Relaxed structures: Zn3GaN

In Zn3GaN, every Zn atom was replaced by Cu or Cd. Each began in the structure of Zn3GaN, and the atoms and the lattice relaxed within its symmetry.

Zn3GaN (Pm-3m), unstable to distortion according to a learned potential, relaxed in r2SCAN+SOC (our DFT code):
{"group": "Pm-3m", "cell": {"a": 4.136}, "sites": [["Ga", "1a", 0, 0, 0], ["N", "1b", 0.5, 0.5, 0.5], ["Zn", "3c", 0, 0.5, 0.5]]}

Zn3GaN (Pm-3m), unstable to distortion according to a learned potential, relaxed in AM05 (SIESTA):
{"group": "Pm-3m", "cell": {"a": 4.115}, "sites": [["Ga", "1a", 0, 0, 0], ["N", "1b", 0.5, 0.5, 0.5], ["Zn", "3c", 0, 0.5, 0.5]]}

Cu3GaN (Pm-3m), unstable to distortion according to a learned potential, relaxed in r2SCAN+SOC (our DFT code):
{"group": "Pm-3m", "cell": {"a": 3.938}, "sites": [["Cu", "3c", 0, 0.5, 0.5], ["Ga", "1a", 0, 0, 0], ["N", "1b", 0.5, 0.5, 0.5]]}

Cu3GaN (Pm-3m), unstable to distortion according to a learned potential, relaxed in AM05 (SIESTA):
{"group": "Pm-3m", "cell": {"a": 3.928}, "sites": [["Cu", "3c", 0, 0.5, 0.5], ["Ga", "1a", 0, 0, 0], ["N", "1b", 0.5, 0.5, 0.5]]}

Cd3GaN (Pm-3m), unstable to distortion according to a learned potential, relaxed in PBEsol (our DFT code):
{"group": "Pm-3m", "cell": {"a": 4.545}, "sites": [["Cd", "3c", 0, 0.5, 0.5], ["Ga", "1a", 0, 0, 0], ["N", "1b", 0.5, 0.5, 0.5]]}

Cd3GaN (Pm-3m), unstable to distortion according to a learned potential, relaxed in r2SCAN+SOC (our DFT code):
{"group": "Pm-3m", "cell": {"a": 4.577}, "sites": [["Cd", "3c", 0, 0.5, 0.5], ["Ga", "1a", 0, 0, 0], ["N", "1b", 0.5, 0.5, 0.5]]}

Cd3GaN (Pm-3m), unstable to distortion according to a learned potential, relaxed in AM05 (SIESTA):
{"group": "Pm-3m", "cell": {"a": 4.564}, "sites": [["Cd", "3c", 0, 0.5, 0.5], ["Ga", "1a", 0, 0, 0], ["N", "1b", 0.5, 0.5, 0.5]]}

Cd3GaN (Pm-3m), held on the lattice of Zn3GaN, relaxed in PBEsol (our DFT code):
{"group": "Pm-3m", "cell": {"a": 4.123}, "sites": [["Cd", "3c", 0, 0.5, 0.5], ["Ga", "1a", 0, 0, 0], ["N", "1b", 0.5, 0.5, 0.5]]}

Cd3GaN (Pm-3m), held on the lattice of Zn3GaN, relaxed in r2SCAN+SOC (our DFT code):
{"group": "Pm-3m", "cell": {"a": 4.136}, "sites": [["Cd", "3c", 0, 0.5, 0.5], ["Ga", "1a", 0, 0, 0], ["N", "1b", 0.5, 0.5, 0.5]]}

Cd3GaN (Pm-3m), held on the lattice of Zn3GaN, relaxed in AM05 (SIESTA):
{"group": "Pm-3m", "cell": {"a": 4.115}, "sites": [["Cd", "3c", 0, 0.5, 0.5], ["Ga", "1a", 0, 0, 0], ["N", "1b", 0.5, 0.5, 0.5]]}
